Relaxed structures: Sn4C3Ge

A uniaxial stress strained Sn4C3Ge along [1-100]. Positive strain is tensile. Indices refer to the conventional cell of the ordered crystal (P3m1). The atoms and the rest of the lattice relaxed, so that the only stress is the imposed one.

Sn4C3Ge (P3m1), -1% uniaxial strain along [1-100], relaxed in rev-vdW-DF2 (VASP):
{"group": "Cm", "cell": {"a": 6.349, "b": 3.703, "c": 12.867, "beta": 90.01}, "sites": [["C", "2a", 0.1671, 0.5, 0.7894], ["C", "2a", 0.1673, 0.5, 0.3362], ["C", "2a", 0.3324, 0, 0.563], ["Ge", "2a", 0.3328, 0, 0.0731], ["Sn", "2a", 0.1667, 0.5, 0.5092], ["Sn", "2a", 0.1681, 0.5, 0.9612], ["Sn", "2a", 0.3328, 0, 0.735], ["Sn", "2a", 0.3329, 0, 0.2829]]}

Sn4C3Ge (P3m1), +1% uniaxial strain along [1-100], relaxed in rev-vdW-DF2 (VASP):
{"group": "Cm", "cell": {"a": 6.477, "b": 3.708, "c": 12.7, "beta": 90.02}, "sites": [["C", "2a", 0.166, 0.5, 0.5626], ["C", "2a", 0.3336, 0, 0.3339], ["C", "2a", 0.3339, 0, 0.7907], ["Ge", "2a", 0.1659, 0.5, 0.071], ["Sn", "2a", 0.1662, 0.5, 0.2812], ["Sn", "2a", 0.1663, 0.5, 0.737], ["Sn", "2a", 0.3334, 0, 0.5091], ["Sn", "2a", 0.3346, 0, 0.9645]]}

Sn4C3Ge (P3m1), +2% uniaxial strain along [1-100], relaxed in rev-vdW-DF2 (VASP):
{"group": "Cm", "cell": {"a": 6.541, "b": 3.703, "c": 12.65, "beta": 90.02}, "sites": [["C", "2a", 0.1651, 0.5, 0.5624], ["C", "2a", 0.3342, 0, 0.3334], ["C", "2a", 0.3343, 0, 0.7908], ["Ge", "2a", 0.1651, 0.5, 0.0703], ["Sn", "2a", 0.1658, 0.5, 0.7376], ["Sn", "2a", 0.1659, 0.5, 0.2809], ["Sn", "2a", 0.3334, 0, 0.5092], ["Sn", "2a", 0.3362, 0, 0.9654]]}

Sn4C3Ge (P3m1), +2% uniaxial strain along [1-100], other dimensions held, relaxed in rev-vdW-DF2 (VASP):
{"group": "Cm", "cell": {"a": 6.541, "b": 3.703, "c": 12.802, "beta": 90.0}, "sites": [["C", "2a", 0.1651, 0.5, 0.5628], ["C", "2a", 0.3343, 0, 0.3346], ["C", "2a", 0.3344, 0, 0.7905], ["Ge", "2a", 0.1648, 0.5, 0.0707], ["Sn", "2a", 0.1659, 0.5, 0.7366], ["Sn", "2a", 0.1659, 0.5, 0.2818], ["Sn", "2a", 0.3334, 0, 0.5092], ["Sn", "2a", 0.3361, 0, 0.9638]]}
